Relaxed structures: ZrNi2Ge

Biaxial strain was applied to ZrNi2Ge in the (0001) plane. Positive strain is tensile. Indices refer to the conventional cell of the ordered crystal (P63/mmc). The atoms and the rest of the lattice relaxed, so that the only stress is the imposed one.

ZrNi2Ge (P63/mmc), relaxed in PBEsol (VASP):
{"group": "P6_3/mmc", "cell": {"a": 4.019, "c": 8.025}, "sites": [["Ge", "2a", 0, 0, 0], ["Ni", "4f", "1/3", "2/3", 0.5853], ["Zr", "2c", "1/3", "2/3", 0.25]]}

ZrNi2Ge (P63/mmc), +0.8% biaxial strain in the (0001) plane, relaxed in r2SCAN (VASP):
{"group": "P6_3/mmc", "cell": {"a": 4.061, "c": 8.056}, "sites": [["Ge", "2a", 0, 0, 0], ["Ni", "4f", "1/3", "2/3", 0.5847], ["Zr", "2c", "1/3", "2/3", 0.25]]}

ZrNi2Ge (P63/mmc), +0.8% biaxial strain in the (0001) plane, relaxed in PBEsol (VASP):
{"group": "P6_3/mmc", "cell": {"a": 4.051, "c": 7.978}, "sites": [["Ge", "2a", 0, 0, 0], ["Ni", "4f", "1/3", "2/3", 0.5851], ["Zr", "2c", "1/3", "2/3", 0.25]]}

ZrNi2Ge (P63/mmc), +1.6% biaxial strain in the (0001) plane, relaxed in r2SCAN (VASP):
{"group": "P6_3/mmc", "cell": {"a": 4.094, "c": 8.012}, "sites": [["Ge", "2a", 0, 0, 0], ["Ni", "4f", "1/3", "2/3", 0.5845], ["Zr", "2c", "1/3", "2/3", 0.25]]}

ZrNi2Ge (P63/mmc), +1.6% biaxial strain in the (0001) plane, relaxed in PBEsol (VASP):
{"group": "P6_3/mmc", "cell": {"a": 4.083, "c": 7.934}, "sites": [["Ge", "2a", 0, 0, 0], ["Ni", "4f", "1/3", "2/3", 0.5849], ["Zr", "2c", "1/3", "2/3", 0.25]]}

ZrNi2Ge (P63/mmc), +2.4% biaxial strain in the (0001) plane, relaxed in r2SCAN (VASP):
{"group": "P6_3/mmc", "cell": {"a": 4.126, "c": 7.971}, "sites": [["Ge", "2a", 0, 0, 0], ["Ni", "4f", "1/3", "2/3", 0.5843], ["Zr", "2c", "1/3", "2/3", 0.25]]}

ZrNi2Ge (P63/mmc), +2.4% biaxial strain in the (0001) plane, relaxed in PBEsol (VASP):
{"group": "P6_3/mmc", "cell": {"a": 4.115, "c": 7.892}, "sites": [["Ge", "2a", 0, 0, 0], ["Ni", "4f", "1/3", "2/3", 0.5847], ["Zr", "2c", "1/3", "2/3", 0.25]]}

ZrNi2Ge (P63/mmc), +2.4% biaxial strain in the (0001) plane, other dimensions held, relaxed in r2SCAN (VASP):
{"group": "P6_3/mmc", "cell": {"a": 4.126, "c": 8.104}, "sites": [["Ge", "2a", 0, 0, 0], ["Ni", "4f", "1/3", "2/3", 0.5842], ["Zr", "2c", "1/3", "2/3", 0.25]]}

ZrNi2Ge (P63/mmc), +2.4% biaxial strain in the (0001) plane, other dimensions held, relaxed in PBEsol (VASP):
{"group": "P6_3/mmc", "cell": {"a": 4.115, "c": 8.025}, "sites": [["Ge", "2a", 0, 0, 0], ["Ni", "4f", "1/3", "2/3", 0.5846], ["Zr", "2c", "1/3", "2/3", 0.25]]}
